Crystal record: MgTiNi (P4/nmm)

The starting structure is a calculated one from the Alexandria database (agm005670548).

How was it computed?
The geometry is from r2SCAN (VASP, 450 eV cutoff) under symmetry constraints. Single-point runs followed with the hybrid HSE06 (VASP). Values from PBEsol (VASP) and the machine-learned potential PET-OMat-S follow a separate relaxation.

Computing times, on virtual CPUs of a shared Intel Xeon server
Method | k-points | One run
r2SCAN (VASP) | 12×12×4 | not given
r2SCAN (GPAW) | 12×12×4 | 4.2 min on 8 CPUs
PBEsol (VASP) | 12×12×4 | not given
r2SCAN (VASP, second run) | 12×12×4 | not given
TM (VASP) | 12×12×4 | not given
HSE06 (VASP) | 12×12×4 | not given
PET-OMat-S | n/a | under 1 s on 1 CPU
One run is the wall time to compute the 6-atom cell from scratch, at fixed geometry with those k-points, plus any analysis of its bands, orbitals and charges, which differs between methods. HSE06 (VASP) takes its exact exchange from every second k-point along each axis.

The properties listed below are for a state with no moment on Ni. HSE06 tends to make a metal's bands too wide and its moments too large, so a GGA is often nearer to measurement. The density of states is a broadened average over interpolated bands, and can be 20% or more from the value at the Fermi level itself.

What does the calculation predict?
Formation energy (eV/atom): r2SCAN gives −0.238, PBEsol gives −0.255, PET-OMat-S gives −0.260
Volume per atom (Å³): r2SCAN gives 15.62, PBEsol gives 15.43, PET-OMat-S gives 15.86
Bulk modulus (GPa): PBEsol gives 80, PET-OMat-S gives 72
Density of states at E_F (states/eV per atom): r2SCAN gives 0.82, HSE06 gives 0.58, PBEsol gives 0.83
Shear modulus (GPa): PBEsol gives 43, PET-OMat-S gives 42
Debye temperature from elasticity (K): PBEsol gives 402, PET-OMat-S gives 397

It has no band gap in r2SCAN, and the states at the Fermi level are mainly Ni d and Ti d. It has none in HSE06 either. The force field EAM disagrees on the volume per atom, giving 17.47 Å³.

What is known of its stability?
At 0 K, PBEsol finds no imaginary vibration at the zone centre.

Where are the atoms?
The crystal is tetragonal (P4/nmm). Its primitive cell in extended XYZ format, in Å:
6
Lattice="3.0063 0 0 0 3.0063 0 0 0 10.3714" pbc="T T T"
Mg 1.503 0 1.226
Mg 0 1.503 9.145
Ti 1.503 0 4.273
Ti 0 1.503 6.098
Ni 1.503 0 7.465
Ni 0 1.503 2.907